Relaxed structures: AlB2N2P

The amount of Si in AlB2N2P was varied, by putting it in place of one N atom (site 2 of 4) in cells of 48 and 12 atoms. In each cell the atoms and the lattice relaxed.

Si substituting for N (site 2 of 4) in AlB2N2P (P3m1), 6.25% Si, relaxed in r2SCAN+rVV10:
{"group": "P3m1", "cell": {"a": 5.361, "c": 19.985}, "sites": [["Al", "1b", "1/3", "2/3", 0.4603], ["Al", "1c", "2/3", "1/3", 0.5794], ["Al", "3d", 0.1672, 0.3343, 0.5817], ["Al", "3d", 0.3315, 0.1658, 0.4628], ["B", "1b", "1/3", "2/3", 0.1648], ["B", "1b", "1/3", "2/3", 0.8427], ["B", "1c", "2/3", "1/3", 0.0051], ["B", "1c", "2/3", "1/3", 0.3927], ["B", "3d", 0.1649, 0.3297, 0.3813], ["B", "3d", 0.1667, 0.3333, 0.0049], ["B", "3d", 0.3333, 0.1666, 0.8427], ["B", "3d", 0.3679, 0.1839, 0.1724], ["N", "1a", 0, 0, 0.5251], ["N", "1a", 0, 0, 0.8429], ["N", "1b", "1/3", "2/3", 0.0049], ["N", "3d", 0.0025, 0.5012, 0.5246], ["N", "3d", 0.3332, 0.1666, 0.0049], ["N", "3d", 0.5, 0, 0.8428], ["N", "3d", 0.501, 0.002, 0.1614], ["P", "1b", "1/3", "2/3", 0.3264], ["P", "1b", "1/3", "2/3", 0.6771], ["P", "3d", 0.3477, 0.1739, 0.6769], ["P", "3d", 0.3604, 0.1802, 0.3291], ["Si", "1a", 0, 0, 0.222]]}

Si substituting for N (site 2 of 4) in AlB2N2P (P3m1), 6.25% Si, relaxed in rVV10:
{"group": "P3m1", "cell": {"a": 5.41, "c": 20.338}, "sites": [["Al", "1b", "1/3", "2/3", 0.4619], ["Al", "1c", "2/3", "1/3", 0.5812], ["Al", "3d", 0.1672, 0.3343, 0.5821], ["Al", "3d", 0.3321, 0.1661, 0.464], ["B", "1b", "1/3", "2/3", 0.1632], ["B", "1b", "1/3", "2/3", 0.8417], ["B", "1c", "2/3", "1/3", 0.0041], ["B", "1c", "2/3", "1/3", 0.3939], ["B", "3d", 0.1656, 0.3312, 0.3835], ["B", "3d", 0.1666, 0.3333, 0.004], ["B", "3d", 0.3333, 0.1667, 0.8417], ["B", "3d", 0.3673, 0.1836, 0.1707], ["N", "1a", 0, 0, 0.5255], ["N", "1a", 0, 0, 0.8418], ["N", "1b", "1/3", "2/3", 0.0039], ["N", "3d", 0.0017, 0.5009, 0.5256], ["N", "3d", 0.3332, 0.1666, 0.0039], ["N", "3d", 0.5, 0, 0.8417], ["N", "3d", 0.5013, 0.0025, 0.1604], ["P", "1b", "1/3", "2/3", 0.3291], ["P", "1b", "1/3", "2/3", 0.677], ["P", "3d", 0.3369, 0.1684, 0.6767], ["P", "3d", 0.3563, 0.1782, 0.3322], ["Si", "1a", 0, 0, 0.2177]]}

Si substituting for N (site 2 of 4) in AlB2N2P (P3m1), 25% Si, relaxed in r2SCAN+rVV10:
12
Lattice="2.7389 0 0 -1.3695 2.372 0 0 0 20.0253" pbc="T T T"
Si 1.369 0.791 3.409
B 0 1.581 4.782
P 0 1.581 6.665
B 0 0 7.582
Al 0 1.581 9.179
N 1.369 0.791 10.363
Al 0 0 11.542
P 0 1.581 13.394
N 1.369 0.791 16.704
B 0 1.581 16.706
B 0 0 19.929
N 0 1.581 19.922

Si substituting for N (site 2 of 4) in AlB2N2P (P3m1), 25% Si, relaxed in rVV10:
12
Lattice="2.7627 0 0 -1.3813 2.3926 0 0 0 20.2703" pbc="T T T"
Si 1.381 0.798 3.457
B 0 1.595 4.843
P 0 1.595 6.738
B 0 0 7.66
Al 0 1.595 9.279
N 1.381 0.798 10.489
Al 0 0 11.675
P 0 1.595 13.559
N 1.381 0.798 16.907
B 0 1.595 16.91
B 0 0 20.191
N 0 1.595 20.184
